Relaxed structures: CuAlSe2

In CuAlSe2, one Se atom in 16 was replaced by S, Br or Sn. All runs used one cell of 32 atoms, in which the atoms and the lattice relaxed.

S substituting for Se in CuAlSe2 (I-42d), 1 in 16, relaxed in r2SCAN:
32
Lattice="-5.5775 -5.5787 -0.0047 -5.5775 5.5787 -0.0047 -0.0094 5.5787 -11.0022" pbc="T T T"
Se -9.73 4.191 -9.656
Se -4.192 4.198 -9.653
Se -6.981 6.953 -9.658
Se -6.986 1.419 -9.648
Cu -5.585 2.809 -8.25
Al -8.364 5.582 -8.254
Al -2.803 5.597 -8.277
Cu -5.576 8.366 -8.288
Se -4.189 1.39 -6.88
Se -6.979 4.205 -6.851
Se -1.399 4.205 -6.908
Se -4.189 6.973 -6.88
Al -5.592 0.003 -5.51
Cu -8.38 2.787 -5.476
Cu -2.793 2.809 -5.51
Al -5.575 5.597 -5.483
Se -4.226 -1.388 -4.109
Se -6.975 1.374 -4.106
Se -1.392 1.419 -4.112
Se -4.187 4.198 -4.107
Al -5.579 2.787 -2.756
Al -5.616 -2.758 -2.711
Cu -8.279 -0.09 -2.659
Cu -2.797 0.008 -2.749
S -6.973 -1.474 -1.381
Se -9.754 1.411 -1.396
Se -4.193 1.411 -1.366
Se -6.973 4.175 -1.381
Al -8.331 -2.758 -0.052
Cu -5.667 -0.09 -0.103
Cu -5.571 -5.571 -0.009
Al -8.367 2.787 -0.006

S substituting for Se in CuAlSe2 (I-42d), 1 in 16, relaxed in PBEsol:
32
Lattice="-5.5398 -5.5384 -0.0046 -5.5398 5.5384 -0.0046 -0.0091 5.5384 -10.9819" pbc="T T T"
Al -8.318 8.303 -10.987
Se -6.911 1.412 -9.63
Se -9.694 4.162 -9.637
Se -4.192 4.167 -9.637
Se -6.904 6.898 -9.642
Al -2.785 5.557 -8.263
Cu -5.538 8.302 -8.275
Cu -5.548 2.791 -8.235
Al -8.307 5.541 -8.237
Se -4.161 1.41 -6.867
Se -1.389 4.145 -6.899
Se -4.161 6.95 -6.867
Se -6.932 4.145 -6.835
Al -5.554 0.003 -5.502
Cu -8.323 2.764 -5.464
Cu -2.773 2.791 -5.5
Al -5.537 5.557 -5.471
Se -4.167 -1.376 -4.102
Se -6.957 1.36 -4.097
Se -1.41 1.412 -4.104
Se -4.129 4.167 -4.097
Al -5.542 2.765 -2.752
Al -5.576 -2.736 -2.705
Cu -8.223 -0.093 -2.654
Cu -2.779 0.011 -2.742
S -6.926 -1.434 -1.379
Se -9.684 1.371 -1.397
Se -4.168 1.371 -1.36
Se -6.926 4.174 -1.379
Al -8.276 -2.735 -0.052
Cu -5.629 -0.093 -0.103
Cu -5.533 -5.528 -0.01

S substituting for Se in CuAlSe2 (I-42d), 1 in 16, relaxed in r2SCAN+D3(BJ):
32
Lattice="-5.5457 -5.5466 -0.0048 -5.5457 5.5466 -0.0048 -0.0095 5.5466 -10.9476" pbc="T T T"
Al -8.329 8.317 -10.953
Se -6.943 1.412 -9.6
Se -9.678 4.168 -9.608
Se -4.172 4.174 -9.606
Se -6.937 6.911 -9.611
Cu -5.554 2.794 -8.209
Al -8.316 5.55 -8.212
Al -2.788 5.565 -8.236
Cu -5.544 8.317 -8.248
Se -1.391 4.177 -6.875
Se -4.165 1.386 -6.846
Se -6.939 4.177 -6.816
Se -4.165 6.937 -6.846
Al -5.56 0.003 -5.484
Cu -2.777 2.794 -5.482
Al -5.543 5.565 -5.456
Cu -8.332 2.771 -5.448
Se -4.198 -1.379 -4.089
Se -6.94 1.365 -4.085
Se -1.388 1.412 -4.092
Se -4.159 4.174 -4.085
Al -5.583 -2.743 -2.697
Cu -2.782 0.008 -2.735
Al -5.548 2.77 -2.743
Cu -8.232 -0.09 -2.645
S -6.933 -1.463 -1.374
Se -9.697 1.399 -1.391
Se -4.17 1.399 -1.358
Se -6.933 4.155 -1.374
Al -8.284 -2.743 -0.051
Cu -5.634 -0.09 -0.104
Cu -5.539 -5.539 -0.009

Br substituting for Se in CuAlSe2 (I-42d), 1 in 16, relaxed in r2SCAN:
32
Lattice="-5.6594 -5.6185 -0.0526 -5.6594 5.6185 -0.0526 -0.1035 5.6185 -11.076" pbc="T T T"
Al -2.96 2.815 -11.081
Cu -5.79 11.148 -11.1
Al -3.064 8.172 -10.952
Cu -5.05 6.41 -10.414
Se -9.922 4.242 -9.802
Se -7.256 7.016 -9.759
Se -7.088 1.379 -9.705
Se -4.311 4.231 -9.683
Cu -5.596 8.267 -8.536
Cu -5.741 2.832 -8.304
Al -8.557 5.591 -8.342
Al -2.868 5.594 -8.327
Se -4.309 1.392 -6.962
Se -1.409 4.183 -6.995
Se -4.309 6.962 -6.962
Se -7.209 4.183 -6.929
Al -5.721 -0.028 -5.635
Cu -2.877 2.832 -5.62
Al -5.751 5.594 -5.597
Cu -8.682 2.648 -5.44
Se -4.355 -1.377 -4.175
Se -7.022 1.397 -4.217
Se -1.53 1.379 -4.219
Se -4.307 4.231 -4.24
Cu -9.228 0.791 -3.562
Al -5.555 -3.065 -2.972
Cu -2.829 -0.089 -2.824
Al -5.659 2.815 -2.843
Br -7.087 -1.733 -1.45
Se -4.247 1.384 -1.529
Se -7.087 4.171 -1.45
Se -9.928 1.384 -1.372

Br substituting for Se in CuAlSe2 (I-42d), 1 in 16, relaxed in PBEsol:
32
Lattice="-5.6258 -5.582 -0.0377 -5.6258 5.582 -0.0377 -0.0744 5.582 -11.0054" pbc="T T T"
Al -2.921 2.794 -11.019
Cu -5.717 11.089 -11.029
Al -2.986 8.148 -10.89
Cu -4.956 6.384 -10.256
Se -9.874 4.206 -9.713
Se -7.181 6.945 -9.691
Se -6.988 1.373 -9.633
Se -4.31 4.173 -9.618
Cu -5.572 8.222 -8.455
Al -8.488 5.543 -8.252
Al -2.855 5.566 -8.3
Cu -5.701 2.813 -8.216
Se -1.388 4.125 -6.978
Se -4.266 1.408 -6.907
Se -4.266 6.946 -6.907
Se -7.144 4.125 -6.835
Al -5.67 -0.039 -5.599
Cu -2.831 2.813 -5.597
Al -5.677 5.566 -5.513
Cu -8.585 2.64 -5.396
Se -6.976 1.363 -4.16
Se -1.544 1.373 -4.181
Se -4.221 4.173 -4.196
Se -4.284 -1.376 -4.138
Cu -9.202 0.802 -3.595
Al -5.546 -3.016 -2.923
Cu -2.815 -0.075 -2.784
Al -5.611 2.794 -2.795
Se -4.226 1.336 -1.465
Br -7.042 -1.665 -1.423
Se -9.857 1.336 -1.38
Se -7.042 4.173 -1.423

Br substituting for Se in CuAlSe2 (I-42d), 1 in 16, relaxed in r2SCAN+D3(BJ):
32
Lattice="-5.6277 -5.5828 -0.0432 -5.6277 5.5828 -0.0432 -0.0854 5.5828 -10.994" pbc="T T T"
Al -2.93 2.786 -11.003
Cu -5.741 11.076 -11.012
Al -3.011 8.142 -10.879
Cu -4.98 6.38 -10.285
Se -9.856 4.212 -9.711
Se -7.204 6.949 -9.688
Se -7.024 1.378 -9.628
Se -4.288 4.182 -9.616
Cu -5.571 8.219 -8.461
Al -8.494 5.548 -8.257
Al -2.857 5.568 -8.287
Cu -5.7 2.817 -8.22
Se -1.398 4.154 -6.962
Se -4.274 1.382 -6.904
Se -4.274 6.925 -6.904
Se -7.15 4.154 -6.845
Al -5.682 -0.035 -5.593
Cu -2.848 2.817 -5.587
Al -5.691 5.568 -5.521
Cu -8.605 2.636 -5.389
Se -6.972 1.366 -4.163
Se -1.524 1.378 -4.179
Se -4.26 4.182 -4.191
Se -4.32 -1.371 -4.139
Cu -9.196 0.798 -3.566
Al -5.537 -3.023 -2.928
Cu -2.807 -0.089 -2.795
Al -5.618 2.786 -2.804
Se -4.218 1.361 -1.493
Br -7.045 -1.673 -1.428
Se -9.872 1.361 -1.363
Se -7.045 4.139 -1.428

Sn substituting for Se in CuAlSe2 (I-42d), 1 in 16, spin-polarized, relaxed in r2SCAN:
32
Lattice="-5.5935 -5.61 0.06 -5.5935 5.61 0.06 0.1186 5.61 -11.2067" pbc="T T T"
Cu -5.476 11.191 -11.118
Al -8.283 2.833 -11.009
Cu -5.408 5.874 -11.005
Se -4.13 4.189 -9.806
Se -6.937 1.307 -9.696
Se -6.985 7.065 -9.651
Se -9.767 4.153 -9.599
Cu -5.495 2.748 -8.4
Al -2.727 5.552 -8.357
Al -8.346 5.58 -8.302
Cu -5.559 8.408 -8.227
Se -4.121 1.37 -6.959
Se -6.869 4.188 -7.008
Se -4.121 6.935 -6.959
Se -1.373 4.188 -6.91
Al -5.49 -0.03 -5.557
Cu -8.277 2.798 -5.631
Al -5.515 5.552 -5.561
Cu -2.747 2.748 -5.519
Se -4.068 -1.457 -4.259
Se -1.305 1.307 -4.223
Se -6.85 1.455 -4.208
Se -4.112 4.189 -4.112
Cu -8.428 0.264 -2.853
Al -5.553 -2.777 -2.849
Cu -2.766 -0.029 -2.8
Al -5.534 2.808 -2.708
Se -4.131 1.397 -1.361
Sn -6.977 -1.191 -1.326
Se -9.823 1.397 -1.29
Se -6.977 4.159 -1.326
Al -2.826 -2.802 -0.004

Sn substituting for Se in CuAlSe2 (I-42d), 1 in 16, spin-polarized, relaxed in PBEsol:
32
Lattice="-5.5514 -5.565 0.058 -5.5514 5.565 0.058 0.1137 5.565 -11.1943" pbc="T T T"
Cu -5.433 11.092 -11.108
Al -8.212 2.822 -11.008
Cu -5.347 5.843 -10.971
Se -4.131 4.15 -9.796
Se -6.859 1.291 -9.698
Se -9.725 4.111 -9.594
Se -6.911 7.015 -9.641
Cu -5.455 2.716 -8.397
Al -2.71 5.504 -8.352
Al -8.287 5.53 -8.299
Cu -5.525 8.342 -8.211
Se -4.092 1.383 -6.953
Se -6.813 4.125 -7.013
Se -4.092 6.907 -6.953
Se -1.372 4.125 -6.893
Cu -8.212 2.777 -5.637
Al -5.475 5.504 -5.554
Al -5.449 -0.035 -5.549
Cu -2.73 2.716 -5.509
Se -4.011 -1.454 -4.254
Se -1.326 1.291 -4.208
Se -6.825 1.45 -4.207
Se -4.054 4.15 -4.11
Cu -8.39 0.278 -2.877
Al -5.524 -2.743 -2.84
Cu -2.752 -0.038 -2.798
Al -5.492 2.785 -2.701
Se -4.091 1.357 -1.362
Sn -6.925 -1.12 -1.327
Se -9.759 1.357 -1.292
Se -6.925 4.156 -1.327
Al -2.807 -2.78 -0.011

Sn substituting for Se in CuAlSe2 (I-42d), 1 in 16, spin-polarized, relaxed in r2SCAN+D3(BJ):
32
Lattice="-5.5602 -5.5766 0.0617 -5.5602 5.5766 0.0617 0.1218 5.5766 -11.1541" pbc="T T T"
Cu -5.438 11.123 -11.065
Al -8.226 2.82 -10.953
Cu -5.37 5.85 -10.947
Se -4.108 4.164 -9.762
Se -6.889 1.296 -9.649
Se -6.942 7.025 -9.601
Se -9.711 4.123 -9.549
Cu -5.457 2.73 -8.361
Al -8.294 5.544 -8.26
Al -2.71 5.516 -8.319
Cu -5.526 8.356 -8.181
Se -6.822 4.159 -6.976
Se -4.094 1.362 -6.925
Se -1.366 4.159 -6.874
Se -4.094 6.894 -6.925
Cu -8.223 2.779 -5.607
Al -5.454 -0.032 -5.528
Cu -2.731 2.73 -5.489
Al -5.478 5.516 -5.531
Se -4.037 -1.453 -4.239
Se -1.299 1.296 -4.201
Se -6.806 1.448 -4.187
Se -4.08 4.164 -4.088
Al -5.522 -2.756 -2.835
Cu -2.75 -0.03 -2.785
Cu -8.378 0.273 -2.841
Al -5.498 2.793 -2.691
Se -4.1 1.387 -1.353
Sn -6.935 -1.174 -1.317
Se -9.77 1.387 -1.281
Se -6.935 4.136 -1.317
Al -2.812 -2.784 -0.005
